Relaxed structures: CsAgPbF6

One point defect at a time was put into CsAgPbF6: F vacancy; Li interstitial. The perfect cell has 27 atoms. Its lattice was held, and the atoms relaxed.

CsAgPbF6 (P312), relaxed in HSE06:
{"group": "P312", "cell": {"a": 6.242, "c": 6.187}, "sites": [["Ag", "1f", "2/3", "1/3", 0.5], ["Cs", "1c", "1/3", "2/3", 0], ["F", "6l", 0.2823, 0.0179, 0.6887], ["Pb", "1b", 0, 0, 0.5]]}

CsAgPbF6 (P312), relaxed in PBEsol:
{"group": "P312", "cell": {"a": 6.127, "c": 6.165}, "sites": [["Ag", "1f", "2/3", "1/3", 0.5], ["Cs", "1c", "1/3", "2/3", 0], ["F", "6l", 0.291, 0.0203, 0.6923], ["Pb", "1b", 0, 0, 0.5]]}

CsAgPbF6 (P312), relaxed in r2SCAN+rVV10:
{"group": "P312", "cell": {"a": 6.124, "c": 6.046}, "sites": [["Ag", "1d", "1/3", "2/3", 0.5], ["Cs", "1a", 0, 0, 0], ["F", "6l", 0.3984, 0.044, 0.6953], ["Pb", "1f", "2/3", "1/3", 0.5]]}

A neutral F vacancy in CsAgPbF6 (P312), 27-atom cell, spin-polarized, relaxed in HSE06:
26
Lattice="6.2181 0 6.211 3.1442 -5.4054 -6.1756 3.1442 5.4054 -6.1756" pbc="T T T"
F 5.057 -2.103 -8.335
F 4.911 1.964 -8.1
F 8.717 0.002 -8.041
Cs 6.389 0.062 -6.205
F 4.464 -3.391 -4.438
F 3.937 0.314 -4.302
F 4.024 3.246 -4.198
F 7.541 -1.571 -3.988
F 10.037 0.11 -3.977
F 7.606 1.94 -4.032
Pb 6.337 -3.73 -3.241
Ag 3.286 -1.832 -3.164
Pb 2.991 1.775 -3.197
Ag 9.319 -1.711 -2.998
Pb 9.384 1.872 -2.963
Ag 6.156 3.444 -2.755
F 2.164 0.247 -2.097
F 8.469 -3.176 -1.866
F 5.312 -2.38 -1.899
F 8.55 3.458 -1.941
F 4.511 1.858 -1.787
F 8.627 0.491 -1.649
Cs 6.277 -0.278 -0.164
Cs 9.232 -5.238 0.084
F 7.165 -2.381 1.795
F 7.588 1.86 1.751

A neutral F vacancy in CsAgPbF6 (P312), 27-atom cell, spin-polarized, relaxed in PBEsol:
26
Lattice="6.1033 0 6.1882 3.0866 -5.3058 -6.1535 3.0866 5.3058 -6.1535" pbc="T T T"
F 4.948 -2.121 -8.205
F 4.916 1.919 -8.062
F 8.572 -0.065 -7.932
Cs 6.285 0.031 -6.179
F 4.302 -3.204 -4.423
F 3.893 0.305 -4.381
F 3.962 3.277 -4.195
F 7.294 -1.602 -3.995
F 9.861 0.097 -4.022
F 7.435 1.979 -4.035
Pb 6.212 -3.682 -3.21
Ag 3.222 -1.75 -3.173
Pb 2.966 1.745 -3.196
Ag 9.11 -1.711 -2.971
Pb 9.249 1.85 -2.955
Ag 6.103 3.438 -2.832
F 2.224 0.091 -2.118
F 5.112 -2.356 -1.866
F 8.437 3.452 -1.906
F 8.117 -3.127 -1.784
F 4.532 1.806 -1.809
F 8.475 0.454 -1.634
Cs 6.163 -0.292 -0.19
Cs 9.053 -5.113 0.088
F 7.129 -2.272 1.79
F 7.387 1.8 1.777

A neutral F vacancy in CsAgPbF6 (P312), 27-atom cell, spin-polarized, relaxed in r2SCAN:
26
Lattice="6.1302 0 6.2092 3.1002 -5.3292 -6.1743 3.1002 5.3292 -6.1743" pbc="T T T"
F 4.965 -2.102 -8.228
F 8.519 -0.141 -8.129
F 4.936 2.008 -8.083
Cs 6.29 0.012 -6.198
F 4.604 -3.263 -4.514
F 3.736 0.288 -4.45
F 3.896 3.22 -4.228
F 7.566 1.937 -4.12
F 9.937 0.078 -3.935
F 7.284 -1.408 -3.705
Pb 6.336 -3.748 -3.176
Ag 3.335 -1.8 -3.21
Pb 2.872 1.726 -3.224
Pb 9.337 1.919 -2.995
Ag 6.084 3.304 -2.905
Ag 9.135 -1.627 -2.837
F 2.085 0.149 -2.136
F 8.499 3.604 -2.126
F 4.481 1.726 -1.893
F 5.128 -2.566 -1.82
F 8.196 -2.957 -1.586
F 8.537 0.63 -1.601
Cs 6.232 -0.408 -0.261
Cs 9.137 -5.133 0.135
F 7.269 -2.412 1.701
F 7.291 1.887 1.83

A neutral Li interstitial in CsAgPbF6 (P312), 27-atom cell, spin-polarized, relaxed in HSE06:
28
Lattice="6.2181 0 6.211 3.1442 -5.4054 -6.1756 3.1442 5.4054 -6.1756" pbc="T T T"
F 5.468 -2.053 -8.29
F 9.02 -0.315 -8.299
F 4.645 1.752 -8.09
Cs 6.478 0.323 -6.293
F 7.724 -2.402 -4.737
F 4.549 -3.282 -4.467
F 4.161 0.41 -4.352
F 9.646 0.564 -4.367
F 4.416 3.35 -4.26
F 7.374 2.447 -3.988
Li 6.128 3.913 -3.639
Pb 6.369 -3.753 -3.294
Ag 3.183 -1.849 -3.164
Pb 3.301 1.912 -3.238
Ag 9.437 -1.719 -3.106
Pb 9.089 1.939 -2.911
F 2.421 0.339 -2.201
F 8.128 -3.401 -2.006
F 8.269 0.284 -1.991
F 4.876 1.923 -1.876
F 5.076 -2.681 -1.818
F 8.259 3.155 -1.437
Ag 6.101 3.386 -0.313
Cs 6.029 -0.45 -0.115
Cs 0.245 0.193 -0.137
F 3.582 -0.059 1.514
F 7.913 2.139 1.681
F 6.95 -1.936 2.3

A neutral Li interstitial in CsAgPbF6 (P312), 27-atom cell, spin-polarized, relaxed in PBEsol:
28
Lattice="6.1033 0 6.1882 3.0866 -5.3058 -6.1535 3.0866 5.3058 -6.1535" pbc="T T T"
F 5.269 -1.983 -8.325
F 8.882 -0.317 -8.136
F 4.608 1.766 -8.001
Cs 3.278 -5.073 -6.288
Cs 6.401 0.275 -6.284
F 7.539 -2.364 -4.857
F 4.367 -3.199 -4.399
F 9.58 0.509 -4.377
F 4.128 0.333 -4.328
F 4.298 3.338 -4.309
F 7.225 2.338 -4.019
Li 5.992 3.774 -3.51
Ag 9.285 -1.67 -3.318
Pb 3.229 1.866 -3.255
Pb 6.229 -3.677 -3.24
Ag 3.109 -1.811 -3.08
Pb 8.943 1.886 -2.9
F 8.096 -3.237 -2.094
F 2.402 0.287 -2.132
F 8.131 0.19 -2.011
F 4.851 2.021 -1.904
F 4.93 -2.601 -1.721
F 8.023 3.099 -1.413
Ag 6.065 3.31 -0.214
Cs 5.888 -0.358 -0.095
F 3.501 -0.111 1.571
F 7.712 2.006 1.587
F 6.855 -1.849 2.296

A neutral Li interstitial in CsAgPbF6 (P312), 27-atom cell, spin-polarized, relaxed in r2SCAN:
28
Lattice="6.1302 0 6.2092 3.1002 -5.3292 -6.1743 3.1002 5.3292 -6.1743" pbc="T T T"
F 5.333 -1.981 -8.336
F 8.968 -0.341 -8.199
F 4.639 1.658 -8.147
Cs 3.282 -5.085 -6.262
Cs 6.45 0.249 -6.281
F 7.638 -2.443 -4.818
F 4.48 -3.123 -4.455
F 9.532 0.54 -4.462
F 4.134 0.346 -4.303
F 4.323 3.338 -4.306
F 7.255 2.405 -4.022
Li 6.012 3.812 -3.557
Pb 6.266 -3.693 -3.252
Ag 9.328 -1.674 -3.25
Pb 3.249 1.886 -3.246
Ag 3.113 -1.817 -3.085
Pb 8.976 1.891 -2.946
F 8.125 0.211 -2.076
F 2.394 0.334 -2.136
F 8.049 -3.222 -2.003
F 4.863 2.023 -1.904
F 4.911 -2.709 -1.732
F 8.146 3.075 -1.416
Ag 6.133 3.325 -0.224
Cs 5.882 -0.388 -0.12
F 3.441 -0.086 1.541
F 7.771 2.061 1.62
F 6.872 -1.851 2.32

A neutral Li interstitial in CsAgPbF6 (P312), 27-atom cell, spin-polarized, relaxed in r2SCAN+rVV10:
28
Lattice="6.1013 0 6.0687 3.0849 -5.3037 -6.034 3.0849 5.3037 -6.034" pbc="T T T"
F 5.311 -1.953 -8.135
F 8.973 -0.365 -7.974
F 4.65 1.516 -8.046
Cs 3.237 -4.998 -6.056
Cs 6.442 0.17 -6.101
F 7.634 -2.487 -4.692
F 9.449 0.523 -4.457
F 4.544 -2.964 -4.408
F 4.27 3.313 -4.267
F 4.11 0.312 -4.201
F 7.234 2.442 -3.976
Li 5.948 3.781 -3.483
Pb 6.235 -3.67 -3.157
Pb 3.23 1.87 -3.172
Ag 9.29 -1.65 -3.136
Ag 3.09 -1.81 -2.988
Pb 8.945 1.872 -2.918
F 8.017 0.22 -2.075
F 2.402 0.346 -2.012
F 7.955 -3.107 -1.857
F 4.882 2.063 -1.883
F 4.822 -2.767 -1.646
F 8.203 3.062 -1.358
Ag 6.193 3.316 -0.171
Cs 5.783 -0.383 -0.139
F 3.317 -0.072 1.462
F 7.697 2.006 1.577
F 6.881 -1.838 2.245
